Tetragonal Sr4PbTe5 from first principles

This crystal was built from Ca4SnTe5 (I4/mmm) by replacing Ca by Sr, then replacing Sn by Pb.

Our DFT code relaxed the cell in r2SCAN, with our DFT code's soft PAW datasets, plane waves to 500 eV, Gaussian smearing of 0.02 eV. That geometry also served for G0W0@HSE06 (VASP). A copy was also relaxed with PBEsol (our DFT code).

Computing times, on virtual CPUs of a shared AMD EPYC server
Method | k-points | One run
r2SCAN (our DFT code) | 6×6×6 | 1.9 min on 1 CPU
PBEsol (our DFT code) | 6×6×6 | 72 s on 1 CPU
SCAN+rVV10 (VASP) | 6×6×6 | not given
r2SCAN+SOC (our DFT code) | 6×6×6 | 2.2 min on 6 CPUs
sX-LDA (VASP) | 3×3×3 | not given
HSE06 (VASP) | 3×3×3 | not given
G0W0@HSE06 (VASP) | 2×2×2 | not given
evGW0@r2SCAN (VASP) | 2×2×2 | not given
One run is the wall time to compute the 10-atom cell from scratch, at fixed geometry with those k-points, plus any analysis of its bands, orbitals and charges, which differs between methods.

The G0W0@HSE06 gap is rough, as its basis and k-mesh aren't fully converged. Spin-orbit coupling is left out of the properties listed below, though the crystal holds Pb and Te.

The crystal is tetragonal (I4/mmm). Its primitive cell in POSCAR format:
Sr4PbTe5
1.0
0 0 -4.7165
0 -4.7165 0
-16.7148 2.3582 -2.3582
Sr Pb Te
4 1 5
Direct
0.1998 0.8002 0.6004
0.8002 0.1998 0.3996
0.4008 0.5992 0.1984
0.5992 0.4008 0.8016
0 0 0
0.5 0.5 0
0.099 0.901 0.8021
0.901 0.099 0.1979
0.3002 0.6998 0.3997
0.6998 0.3002 0.6003

Sr has 6 Te at 3.32 to 3.37 Å.

At 0 K, r2SCAN finds it unstable, with imaginary vibration at the zone centre (down to 29i cm⁻¹).

Band gap (eV): r2SCAN gives 1.72, G0W0@HSE06 gives 2.13, PBEsol gives 1.35
Formation energy (eV/atom): r2SCAN gives −1.733, PBEsol gives −1.464
Volume per atom (Å³): r2SCAN gives 37.18, PBEsol gives 35.57
Bulk modulus (GPa): PBEsol gives 37
Harmonic-mean electron mass (m_e): r2SCAN gives 0.194, PBEsol gives 0.169
Harmonic-mean hole mass (m_e): r2SCAN gives 0.24, PBEsol gives 0.21

In r2SCAN the gap is direct; the valence edge is mainly Te p; the conduction edge is mainly Pb p. The self-consistent evGW0@r2SCAN in the program VASP gives a band gap of 1.96 eV.